Relaxed structures: Al5P2As3

Films of Al5P2As3 with (100) faces were cut to different thicknesses. Each has the bulk's composition, and bare surfaces. Indices refer to the conventional cell of the ordered crystal (C2). On the cubic axes of the simpler crystal in which P and As aren't told apart, (100) is of the type {310}. The in-plane lattice was held at the bulk's, and all atoms relaxed.

Al5P2As3 (C2), relaxed in PBEsol:
{"group": "C2", "cell": {"a": 12.498, "b": 5.591, "c": 8.838, "beta": 134.98}, "sites": [["Al", "2a", 0, 0.3854, 0], ["Al", "4c", 0.1065, 0.8999, 0.8084], ["Al", "4c", 0.2023, 0.4075, 0.6066], ["As", "2b", 0, 0.1497, 0.5], ["As", "4c", 0.0981, 0.65, 0.2965], ["P", "4c", 0.1997, 0.1501, 0.0979]]}

Al5P2As3 (C2), relaxed in r2SCAN+D4:
{"group": "C2", "cell": {"a": 12.471, "b": 5.579, "c": 8.819, "beta": 134.98}, "sites": [["Al", "2a", 0, 0.3863, 0], ["Al", "4c", 0.1063, 0.8999, 0.8081], ["Al", "4c", 0.2022, 0.4071, 0.6063], ["As", "2b", 0, 0.1498, 0.5], ["As", "4c", 0.0982, 0.65, 0.2968], ["P", "4c", 0.1997, 0.15, 0.098]]}

The (100) surface of Al5P2As3 (C2), 4.4 Å film, relaxed in HSE06:
10
Lattice="5.5981 0 0 0 8.8487 0 0 0 16.5765" pbc="T T F"
P 2.735 4.757 6.437
Al 0.557 0.5 7.001
As 0.895 3.06 7.181
Al 2.15 6.959 7.461
As 3.978 0.002 8.288
Al 4.34 4.426 8.288
Al 2.15 1.894 9.115
As 0.895 5.793 9.396
Al 0.557 8.353 9.576
P 2.735 4.096 10.139

The (100) surface of Al5P2As3 (C2), 4.4 Å film, relaxed in PBEsol:
10
Lattice="5.5914 0 0 0 8.8378 0 0 0 16.5765" pbc="T T F"
P 2.714 4.764 6.431
Al 0.582 0.505 7.015
As 0.886 3.074 7.171
Al 2.16 6.953 7.476
As 3.971 0.002 8.288
Al 4.312 4.421 8.288
Al 2.16 1.889 9.101
As 0.886 5.768 9.406
Al 0.582 8.337 9.562
P 2.714 4.078 10.146

The (100) surface of Al5P2As3 (C2), 4.4 Å film, relaxed in r2SCAN:
10
Lattice="5.5968 0 0 0 8.8469 0 0 0 16.5765" pbc="T T F"
P 2.757 4.806 6.444
Al 0.544 0.5 7.018
As 0.884 3.047 7.177
Al 2.151 6.982 7.475
As 3.958 0.002 8.288
Al 4.357 4.426 8.288
Al 2.151 1.869 9.102
As 0.884 5.804 9.4
Al 0.544 8.351 9.558
P 2.757 4.046 10.133

The (100) surface of Al5P2As3 (C2), 4.4 Å film, relaxed in r2SCAN+D4:
10
Lattice="5.5791 0 0 0 8.8189 0 0 0 16.5765" pbc="T T F"
P 2.748 4.786 6.443
Al 0.543 0.496 7.015
As 0.881 3.037 7.177
Al 2.142 6.961 7.471
As 3.945 0.002 8.288
Al 4.346 4.412 8.288
Al 2.142 1.862 9.105
As 0.881 5.786 9.4
Al 0.543 8.328 9.562
P 2.748 4.038 10.134

The (100) surface of Al5P2As3 (C2), 8.8 Å film, relaxed in HSE06:
20
Lattice="5.5981 0 0 0 8.8487 0 0 0 20.9969" pbc="T T F"
P 3.653 5.023 6.357
As 1.122 2.962 7.127
Al 4.914 1.543 7.46
Al 2.627 6.502 7.626
Al 4.943 4.462 8.155
As 3.426 8.785 8.326
Al 2.043 1.878 9.174
As 0.787 6.215 9.181
P 3.622 3.468 10.011
Al 5.051 8.076 10.106
Al 2.252 5.204 10.891
P 0.823 0.962 10.986
Al 4.842 2.553 11.823
As 3.586 7.064 11.816
As 0.627 4.494 12.671
Al 2.143 8.818 12.842
Al 5.426 6.778 13.371
Al 2.115 2.888 13.537
As 3.921 1.469 13.87
P 0.854 8.256 14.64

The (100) surface of Al5P2As3 (C2), 8.8 Å film, relaxed in PBEsol:
20
Lattice="5.5914 0 0 0 8.8378 0 0 0 20.9969" pbc="T T F"
P 3.344 4.737 6.623
As 1.4 3.272 7.189
Al 5.158 1.615 7.55
Al 2.534 6.458 7.874
As 3.487 8.722 8.062
Al 4.904 4.262 8.346
Al 2.222 1.861 9.091
As 0.606 6.155 9.274
Al 4.902 8.107 10.011
P 3.594 3.446 10.235
P 0.798 0.979 10.762
Al 2.106 5.156 10.986
As 3.401 7.108 11.723
Al 5.018 2.565 11.906
Al 2.108 0.163 12.651
As 0.691 4.541 12.935
Al 5.33 6.805 13.123
Al 2.362 2.81 13.447
As 4.196 1.153 13.808
P 0.548 8.526 14.374

The (100) surface of Al5P2As3 (C2), 8.8 Å film, relaxed in r2SCAN:
20
Lattice="5.5968 0 0 0 8.8469 0 0 0 20.9969" pbc="T T F"
P 3.689 5.08 6.335
As 1.111 2.942 7.131
Al 4.905 1.534 7.434
Al 2.621 6.518 7.615
Al 4.932 4.456 8.142
As 3.427 8.786 8.326
Al 2.04 1.87 9.18
As 0.791 6.201 9.175
P 3.611 3.477 10.009
Al 5.055 8.059 10.098
Al 2.256 5.218 10.899
P 0.813 0.953 10.988
Al 4.838 2.559 11.817
As 3.59 7.076 11.821
As 0.629 4.491 12.671
Al 2.134 8.821 12.855
Al 5.419 6.759 13.381
Al 2.106 2.896 13.563
As 3.909 1.488 13.866
P 0.89 8.197 14.662

The (100) surface of Al5P2As3 (C2), 8.8 Å film, relaxed in r2SCAN+D4:
20
Lattice="5.5791 0 0 0 8.8189 0 0 0 20.9969" pbc="T T F"
P 3.676 5.053 6.341
As 1.115 2.938 7.133
Al 4.881 1.544 7.437
Al 2.611 6.495 7.619
Al 4.921 4.443 8.15
As 3.416 8.757 8.328
Al 2.032 1.864 9.18
As 0.788 6.184 9.181
P 3.602 3.463 10.009
Al 5.038 8.037 10.098
Al 2.248 5.198 10.898
P 0.812 0.953 10.987
Al 4.821 2.552 11.817
As 3.578 7.051 11.816
As 0.626 4.478 12.669
Al 2.132 8.792 12.846
Al 5.401 6.739 13.378
Al 2.091 2.872 13.56
As 3.905 1.478 13.864
P 0.886 8.182 14.656

The (100) surface of Al5P2As3 (C2), 13.3 Å film, relaxed in HSE06:
30
Lattice="5.5981 0 0 0 8.8487 0 0 0 25.4173" pbc="T T F"
P 3.661 5.043 6.322
As 1.149 2.946 7.147
Al 4.974 1.493 7.471
Al 2.624 6.496 7.606
Al 4.934 4.454 8.124
As 3.434 8.778 8.321
Al 2.104 1.888 9.201
As 0.787 6.193 9.158
P 3.66 3.518 10.013
Al 5.052 8.037 10.09
Al 2.255 5.246 10.898
P 0.792 0.939 10.953
Al 4.982 2.659 11.782
As 3.599 7.088 11.822
Al 2.133 0.004 12.709
As 0.819 4.429 12.709
As 3.599 1.769 13.595
Al 4.982 6.198 13.636
Al 2.255 3.612 14.52
P 0.792 7.919 14.464
Al 5.052 0.82 15.328
P 3.66 5.339 15.405
Al 2.104 6.969 16.216
As 0.787 2.664 16.259
As 3.434 0.079 17.096
Al 4.934 4.403 17.293
Al 2.624 2.361 17.811
Al 4.974 7.364 17.946
As 1.149 5.912 18.27
P 3.661 3.814 19.095

The (100) surface of Al5P2As3 (C2), 13.3 Å film, relaxed in PBEsol:
30
Lattice="5.5914 0 0 0 8.8378 0 0 0 25.4173" pbc="T T F"
P 3.369 4.778 6.541
As 1.414 3.211 7.153
Al 5.145 1.598 7.465
Al 2.579 6.497 7.79
Al 4.951 4.32 8.232
As 3.493 8.754 8.178
Al 2.17 1.862 9.159
As 0.671 6.183 9.207
P 3.653 3.488 10.088
Al 4.969 8.079 10.062
P 0.79 0.944 10.908
Al 2.233 5.235 10.9
Al 4.985 2.631 11.822
As 3.561 7.104 11.809
Al 2.08 0.004 12.709
As 0.811 4.423 12.709
As 3.561 1.742 13.608
Al 4.985 6.215 13.596
Al 2.233 3.611 14.517
P 0.79 7.902 14.509
P 3.653 5.358 15.329
Al 4.969 0.768 15.355
As 0.671 2.663 16.21
Al 2.17 6.985 16.258
As 3.493 0.092 17.239
Al 4.951 4.526 17.185
Al 2.579 2.349 17.628
Al 5.145 7.248 17.953
As 1.414 5.635 18.264
P 3.369 4.069 18.876

The (100) surface of Al5P2As3 (C2), 13.3 Å film, relaxed in r2SCAN:
30
Lattice="5.5968 0 0 0 8.8469 0 0 0 25.4173" pbc="T T F"
P 3.695 5.086 6.311
As 1.137 2.93 7.151
Al 4.945 1.504 7.433
Al 2.62 6.51 7.599
Al 4.929 4.45 8.122
As 3.442 8.778 8.319
Al 2.101 1.879 9.2
As 0.793 6.184 9.156
P 3.65 3.519 10.015
Al 5.058 8.026 10.086
Al 2.253 5.248 10.904
P 0.793 0.934 10.955
Al 4.98 2.658 11.78
As 3.602 7.088 11.822
Al 2.138 0.004 12.709
As 0.814 4.428 12.709
As 3.602 1.768 13.596
Al 4.98 6.198 13.637
Al 2.253 3.608 14.513
P 0.793 7.922 14.462
Al 5.058 0.829 15.331
P 3.65 5.337 15.402
Al 2.101 6.977 16.217
As 0.793 2.672 16.261
As 3.442 0.078 17.098
Al 4.929 4.406 17.295
Al 2.62 2.346 17.818
Al 4.945 7.352 17.984
As 1.137 5.925 18.266
P 3.695 3.77 19.106

The (100) surface of Al5P2As3 (C2), 13.3 Å film, relaxed in r2SCAN+D4:
30
Lattice="5.5791 0 0 0 8.8189 0 0 0 25.4173" pbc="T T F"
P 3.682 5.066 6.32
As 1.141 2.925 7.159
Al 4.936 1.494 7.441
Al 2.609 6.488 7.609
Al 4.914 4.434 8.133
As 3.428 8.748 8.33
Al 2.095 1.874 9.208
As 0.788 6.164 9.167
P 3.64 3.507 10.022
Al 5.04 8.001 10.094
Al 2.245 5.23 10.909
P 0.79 0.931 10.96
Al 4.963 2.65 11.783
As 3.589 7.065 11.825
Al 2.13 0.004 12.709
As 0.811 4.414 12.709
As 3.589 1.763 13.592
Al 4.963 6.178 13.634
Al 2.245 3.597 14.508
P 0.79 7.896 14.458
Al 5.04 0.827 15.323
P 3.64 5.32 15.396
Al 2.095 6.954 16.209
As 0.788 2.664 16.25
As 3.428 0.08 17.088
Al 4.914 4.393 17.285
Al 2.609 2.34 17.808
Al 4.936 7.333 17.976
As 1.141 5.903 18.259
P 3.682 3.761 19.097

The (100) surface of Al5P2As3 (C2), 17.7 Å film, relaxed in HSE06:
40
Lattice="5.5981 0 0 0 8.8487 0 0 0 29.8377" pbc="T T F"
P 3.674 5.051 6.317
As 1.154 2.944 7.137
Al 4.983 1.489 7.473
Al 2.633 6.497 7.604
Al 4.943 4.456 8.119
As 3.44 8.776 8.325
Al 2.108 1.891 9.192
As 0.799 6.192 9.161
P 3.665 3.519 10.004
Al 5.059 8.033 10.092
P 0.795 0.943 10.942
Al 2.269 5.246 10.901
Al 4.98 2.66 11.775
As 3.618 7.082 11.837
Al 2.136 0.004 12.691
As 0.822 4.426 12.705
As 3.601 1.757 13.581
Al 5.026 6.214 13.653
Al 2.252 3.583 14.501
P 0.822 7.959 14.469
Al 5.051 0.852 15.337
P 3.621 5.325 15.369
Al 2.227 7.07 16.185
As 0.802 2.678 16.256
As 3.621 0.009 17.133
Al 4.936 4.431 17.147
As 0.819 6.201 18.001
Al 2.181 1.775 18.063
P 3.594 3.492 18.896
Al 5.068 8.038 18.936
Al 2.26 5.251 19.746
P 0.866 0.916 19.833
Al 4.907 2.544 20.645
As 3.598 7.092 20.677
As 0.641 4.507 21.512
Al 2.144 8.828 21.718
Al 5.432 6.787 22.234
Al 2.184 2.946 22.365
As 3.953 1.491 22.701
P 0.875 8.233 23.521

The (100) surface of Al5P2As3 (C2), 17.7 Å film, relaxed in PBEsol:
40
Lattice="5.5914 0 0 0 8.8378 0 0 0 29.8377" pbc="T T F"
P 3.38 4.777 6.533
As 1.418 3.213 7.138
Al 5.136 1.607 7.448
Al 2.595 6.494 7.79
Al 4.96 4.322 8.227
As 3.517 8.742 8.2
Al 2.185 1.865 9.14
As 0.688 6.178 9.208
P 3.657 3.493 10.081
Al 4.993 8.065 10.082
P 0.808 0.955 10.889
Al 2.236 5.233 10.912
Al 4.998 2.641 11.806
As 3.586 7.079 11.833
Al 2.11 0.009 12.67
As 0.808 4.428 12.727
As 3.588 1.742 13.586
Al 4.992 6.212 13.657
Al 2.248 3.58 14.502
P 0.807 7.951 14.456
Al 5.044 0.849 15.336
P 3.603 5.316 15.382
Al 2.196 7.055 16.181
As 0.792 2.688 16.252
As 3.604 0.002 17.111
Al 4.906 4.421 17.168
Al 2.203 1.788 18.031
As 0.79 6.188 18.005
P 3.603 3.474 18.949
Al 5.032 8.035 18.925
P 0.861 0.936 19.757
Al 2.197 5.202 19.756
As 3.484 7.089 20.63
Al 4.981 2.565 20.697
Al 2.164 0.107 21.61
As 0.721 4.525 21.638
Al 5.391 6.773 22.048
Al 2.341 2.823 22.39
As 4.213 1.217 22.7
P 0.584 8.49 23.304

The (100) surface of Al5P2As3 (C2), 17.7 Å film, relaxed in r2SCAN:
40
Lattice="5.5968 0 0 0 8.8469 0 0 0 29.8377" pbc="T T F"
P 3.706 5.094 6.307
As 1.142 2.931 7.143
Al 4.956 1.501 7.436
Al 2.629 6.512 7.598
Al 4.938 4.454 8.118
As 3.447 8.778 8.323
Al 2.106 1.883 9.193
As 0.804 6.185 9.159
P 3.656 3.521 10.007
Al 5.064 8.024 10.089
P 0.795 0.938 10.945
Al 2.267 5.249 10.907
Al 4.979 2.66 11.775
As 3.619 7.083 11.836
Al 2.14 0.005 12.694
As 0.82 4.425 12.705
As 3.601 1.759 13.582
Al 5.024 6.213 13.65
Al 2.249 3.581 14.5
P 0.822 7.957 14.47
Al 5.048 0.853 15.338
P 3.62 5.324 15.367
Al 2.226 7.068 16.188
As 0.803 2.675 16.256
As 3.618 0.009 17.132
Al 4.938 4.43 17.144
As 0.821 6.198 18.002
Al 2.18 1.774 18.063
P 3.594 3.496 18.892
Al 5.065 8.033 18.931
Al 2.266 5.257 19.749
P 0.858 0.914 19.831
Al 4.904 2.552 20.644
As 3.603 7.097 20.678
As 0.649 4.503 21.515
Al 2.14 8.828 21.72
Al 5.427 6.769 22.24
Al 2.157 2.933 22.402
As 3.941 1.503 22.695
P 0.908 8.188 23.531

The (100) surface of Al5P2As3 (C2), 17.7 Å film, relaxed in r2SCAN+D4:
40
Lattice="5.5791 0 0 0 8.8189 0 0 0 29.8377" pbc="T T F"
P 3.694 5.073 6.324
As 1.146 2.925 7.157
Al 4.945 1.492 7.45
Al 2.618 6.49 7.615
Al 4.923 4.437 8.135
As 3.434 8.747 8.341
Al 2.099 1.877 9.208
As 0.8 6.164 9.177
P 3.646 3.509 10.02
Al 5.046 7.998 10.104
Al 2.26 5.231 10.919
P 0.792 0.936 10.956
Al 4.963 2.651 11.785
As 3.607 7.06 11.846
Al 2.132 0.004 12.7
As 0.817 4.411 12.712
As 3.589 1.753 13.586
Al 5.008 6.193 13.654
Al 2.242 3.57 14.502
P 0.819 7.932 14.471
Al 5.032 0.85 15.336
P 3.609 5.307 15.366
Al 2.219 7.046 16.183
As 0.8 2.667 16.252
As 3.606 0.01 17.125
Al 4.922 4.416 17.138
As 0.817 6.179 17.992
Al 2.173 1.769 18.053
P 3.582 3.485 18.881
Al 5.05 8.008 18.919
Al 2.257 5.242 19.734
P 0.856 0.911 19.817
Al 4.889 2.543 20.63
As 3.589 7.075 20.66
As 0.645 4.492 21.497
Al 2.134 8.802 21.702
Al 5.407 6.75 22.223
Al 2.155 2.928 22.387
As 3.936 1.496 22.681
P 0.904 8.166 23.514
